Relaxed structures: CuO

Biaxial strain was applied to CuO in the (001) plane. Positive strain is tensile. The atoms and the rest of the lattice relaxed, so that the only stress is the imposed one.

CuO (P42/mmc), relaxed in PBE (GPAW):
{"group": "P4_2/mmc", "cell": {"a": 2.958, "c": 5.179}, "sites": [["Cu", "2d", 0, 0.5, 0.5], ["O", "2f", 0.5, 0.5, 0.25]]}

CuO (P42/mmc), -0.75% biaxial strain in the (001) plane, relaxed in PBE (GPAW):
{"group": "P4_2/mmc", "cell": {"a": 2.935, "c": 5.209}, "sites": [["Cu", "2d", 0, 0.5, 0.5], ["O", "2f", 0.5, 0.5, 0.25]]}

CuO (P42/mmc), -1.5% biaxial strain in the (001) plane, relaxed in PBE (GPAW):
{"group": "P4_2/mmc", "cell": {"a": 2.913, "c": 5.239}, "sites": [["Cu", "2d", 0, 0.5, 0.5], ["O", "2f", 0.5, 0.5, 0.25]]}

CuO (P42/mmc), -2.25% biaxial strain in the (001) plane, relaxed in PBE (GPAW):
{"group": "P4_2/mmc", "cell": {"a": 2.891, "c": 5.27}, "sites": [["Cu", "2d", 0, 0.5, 0.5], ["O", "2f", 0.5, 0.5, 0.25]]}

CuO (P42/mmc), -2.25% biaxial strain in the (001) plane, other dimensions held, relaxed in PBE (GPAW):
{"group": "P4_2/mmc", "cell": {"a": 2.891, "c": 5.18}, "sites": [["Cu", "2d", 0, 0.5, 0.5], ["O", "2f", 0.5, 0.5, 0.25]]}
